Relaxed structures: V5S4Se6

A uniaxial stress strained V5S4Se6 along [1-100]. Positive strain is tensile. The atoms and the rest of the lattice relaxed, so that the only stress is the imposed one.

V5S4Se6 (P3m1), relaxed in r2SCAN+D3(BJ) (VASP):
{"group": "P3m1", "cell": {"a": 3.265, "c": 30.158}, "sites": [["S", "1b", "1/3", "2/3", 0.2523], ["S", "1b", "1/3", "2/3", 0.4504], ["S", "1b", "1/3", "2/3", 0.6483], ["S", "1c", "2/3", "1/3", 0.9476], ["Se", "1b", "1/3", "2/3", 0.0467], ["Se", "1b", "1/3", "2/3", 0.85], ["Se", "1c", "2/3", "1/3", 0.1533], ["Se", "1c", "2/3", "1/3", 0.3514], ["Se", "1c", "2/3", "1/3", 0.5493], ["Se", "1c", "2/3", "1/3", 0.7457], ["V", "1a", 0, 0, 0.2067], ["V", "1a", 0, 0, 0.4047], ["V", "1a", 0, 0, 0.6025], ["V", "1a", 0, 0, 0.7978], ["V", "1a", 0, 0, 0.9933]]}

V5S4Se6 (P3m1), -1.2% uniaxial strain along [1-100], relaxed in r2SCAN+D3(BJ) (VASP):
{"group": "Cm", "cell": {"a": 5.587, "b": 3.272, "c": 30.253, "beta": 90.33}, "sites": [["S", "2a", 0.1668, 0.5, 0.0525], ["S", "2a", 0.3329, 0, 0.7476], ["S", "2a", 0.333, 0, 0.5495], ["S", "2a", 0.3331, 0, 0.3517], ["Se", "2a", 0.1672, 0.5, 0.2544], ["Se", "2a", 0.1672, 0.5, 0.8466], ["Se", "2a", 0.1673, 0.5, 0.6485], ["Se", "2a", 0.1674, 0.5, 0.4507], ["Se", "2a", 0.3325, 0, 0.9534], ["Se", "2a", 0.3327, 0, 0.15], ["V", "2a", 0.0001, 0, 0.3975], ["V", "2a", 0.4998, 0.5, 0.0068], ["V", "2a", 0.4999, 0.5, 0.7933], ["V", "2a", 0.5, 0.5, 0.2022], ["V", "2a", 0.5, 0.5, 0.5953]]}

V5S4Se6 (P3m1), -1.2% uniaxial strain along [1-100], relaxed in rev-vdW-DF2 (VASP):
{"group": "Cm", "cell": {"a": 5.576, "b": 3.266, "c": 30.166, "beta": 90.33}, "sites": [["S", "2a", 0.1667, 0.5, 0.0539], ["S", "2a", 0.3329, 0, 0.7461], ["S", "2a", 0.333, 0, 0.5484], ["S", "2a", 0.3333, 0, 0.351], ["Se", "2a", 0.167, 0.5, 0.8468], ["Se", "2a", 0.1672, 0.5, 0.649], ["Se", "2a", 0.1672, 0.5, 0.2558], ["Se", "2a", 0.1675, 0.5, 0.4516], ["Se", "2a", 0.3326, 0, 0.9532], ["Se", "2a", 0.3329, 0, 0.1494], ["V", "2a", 0, 0, 0.2026], ["V", "2a", 0.0003, 0, 0.3974], ["V", "2a", 0.4997, 0.5, 0.0076], ["V", "2a", 0.4998, 0.5, 0.7925], ["V", "2a", 0.5, 0.5, 0.5948]]}

V5S4Se6 (P3m1), -2.4% uniaxial strain along [1-100], relaxed in r2SCAN+D3(BJ) (VASP):
{"group": "Cm", "cell": {"a": 5.52, "b": 3.28, "c": 30.349, "beta": 90.76}, "sites": [["S", "2a", 0.1665, 0.5, 0.0526], ["S", "2a", 0.3326, 0, 0.3516], ["S", "2a", 0.3327, 0, 0.5495], ["S", "2a", 0.3329, 0, 0.7475], ["Se", "2a", 0.1677, 0.5, 0.2545], ["Se", "2a", 0.1687, 0.5, 0.4508], ["Se", "2a", 0.1688, 0.5, 0.6486], ["Se", "2a", 0.1689, 0.5, 0.8466], ["Se", "2a", 0.3305, 0, 0.9534], ["Se", "2a", 0.3312, 0, 0.1499], ["V", "2a", 0.0004, 0, 0.3975], ["V", "2a", 0.0004, 0, 0.5953], ["V", "2a", 0.0006, 0, 0.7933], ["V", "2a", 0.4988, 0.5, 0.0068], ["V", "2a", 0.4994, 0.5, 0.2022]]}

V5S4Se6 (P3m1), -2.4% uniaxial strain along [1-100], relaxed in rev-vdW-DF2 (VASP):
{"group": "Cm", "cell": {"a": 5.508, "b": 3.275, "c": 30.272, "beta": 90.74}, "sites": [["S", "2a", 0.1657, 0.5, 0.0539], ["S", "2a", 0.3329, 0, 0.3509], ["S", "2a", 0.3331, 0, 0.5485], ["S", "2a", 0.3336, 0, 0.7461], ["Se", "2a", 0.1672, 0.5, 0.2557], ["Se", "2a", 0.1686, 0.5, 0.4516], ["Se", "2a", 0.1688, 0.5, 0.6492], ["Se", "2a", 0.1692, 0.5, 0.8469], ["Se", "2a", 0.3301, 0, 0.9531], ["Se", "2a", 0.3311, 0, 0.1493], ["V", "2a", 0.0006, 0, 0.3974], ["V", "2a", 0.0007, 0, 0.5949], ["V", "2a", 0.0012, 0, 0.7925], ["V", "2a", 0.4981, 0.5, 0.0075], ["V", "2a", 0.4992, 0.5, 0.2025]]}

V5S4Se6 (P3m1), -3.6% uniaxial strain along [1-100], relaxed in r2SCAN+D3(BJ) (VASP):
{"group": "Cm", "cell": {"a": 5.452, "b": 3.288, "c": 30.447, "beta": 91.29}, "sites": [["S", "2a", 0.1662, 0.5, 0.0526], ["S", "2a", 0.332, 0, 0.5495], ["S", "2a", 0.332, 0, 0.3516], ["S", "2a", 0.3323, 0, 0.7475], ["Se", "2a", 0.1689, 0.5, 0.2545], ["Se", "2a", 0.1707, 0.5, 0.6486], ["Se", "2a", 0.1709, 0.5, 0.4508], ["Se", "2a", 0.171, 0.5, 0.8466], ["Se", "2a", 0.3274, 0, 0.9534], ["Se", "2a", 0.3294, 0, 0.1499], ["V", "2a", 0.0007, 0, 0.5954], ["V", "2a", 0.001, 0, 0.3975], ["V", "2a", 0.0011, 0, 0.7933], ["V", "2a", 0.4972, 0.5, 0.0068], ["V", "2a", 0.4991, 0.5, 0.2022]]}

V5S4Se6 (P3m1), -3.6% uniaxial strain along [1-100], relaxed in rev-vdW-DF2 (VASP):
{"group": "Cm", "cell": {"a": 5.441, "b": 3.284, "c": 30.381, "beta": 91.21}, "sites": [["S", "2a", 0.1658, 0.5, 0.054], ["S", "2a", 0.3322, 0, 0.5484], ["S", "2a", 0.3324, 0, 0.3509], ["S", "2a", 0.333, 0, 0.746], ["Se", "2a", 0.1686, 0.5, 0.2557], ["Se", "2a", 0.1699, 0.5, 0.6492], ["Se", "2a", 0.17, 0.5, 0.4517], ["Se", "2a", 0.1705, 0.5, 0.8468], ["Se", "2a", 0.3282, 0, 0.9532], ["Se", "2a", 0.3301, 0, 0.1493], ["V", "2a", 0.0005, 0, 0.5949], ["V", "2a", 0.0009, 0, 0.3974], ["V", "2a", 0.0014, 0, 0.7924], ["V", "2a", 0.4973, 0.5, 0.0076], ["V", "2a", 0.4993, 0.5, 0.2026]]}

V5S4Se6 (P3m1), -3.6% uniaxial strain along [1-100], other dimensions held, relaxed in r2SCAN+D3(BJ) (VASP):
{"group": "Cm", "cell": {"a": 5.452, "b": 3.265, "c": 30.159, "beta": 90.0}, "sites": [["S", "2a", 0.1671, 0.5, 0.947], ["S", "2a", 0.3329, 0, 0.2531], ["S", "2a", 0.3334, 0, 0.451], ["S", "2a", 0.3358, 0, 0.6489], ["Se", "2a", 0.161, 0.5, 0.1529], ["Se", "2a", 0.1616, 0.5, 0.3508], ["Se", "2a", 0.164, 0.5, 0.5486], ["Se", "2a", 0.1668, 0.5, 0.745], ["Se", "2a", 0.3386, 0, 0.8506], ["Se", "2a", 0.3389, 0, 0.0472], ["V", "2a", 0.0027, 0, 0.7978], ["V", "2a", 0.003, 0, 0.9933], ["V", "2a", 0.4969, 0.5, 0.2068], ["V", "2a", 0.4974, 0.5, 0.4046], ["V", "2a", 0.4999, 0.5, 0.6025]]}

V5S4Se6 (P3m1), -3.6% uniaxial strain along [1-100], other dimensions held, relaxed in rev-vdW-DF2 (VASP):
{"group": "Cm", "cell": {"a": 5.441, "b": 3.258, "c": 30.065, "beta": 90.0}, "sites": [["S", "2a", 0.1674, 0.5, 0.9456], ["S", "2a", 0.3321, 0, 0.2545], ["S", "2a", 0.3336, 0, 0.4521], ["S", "2a", 0.3365, 0, 0.6495], ["Se", "2a", 0.1599, 0.5, 0.1526], ["Se", "2a", 0.1615, 0.5, 0.3502], ["Se", "2a", 0.1644, 0.5, 0.5476], ["Se", "2a", 0.1665, 0.5, 0.7437], ["Se", "2a", 0.3384, 0, 0.8513], ["Se", "2a", 0.3395, 0, 0.0476], ["V", "2a", 0.0006, 0, 0.6025], ["V", "2a", 0.0025, 0, 0.7975], ["V", "2a", 0.0034, 0, 0.9926], ["V", "2a", 0.496, 0.5, 0.2076], ["V", "2a", 0.4975, 0.5, 0.405]]}
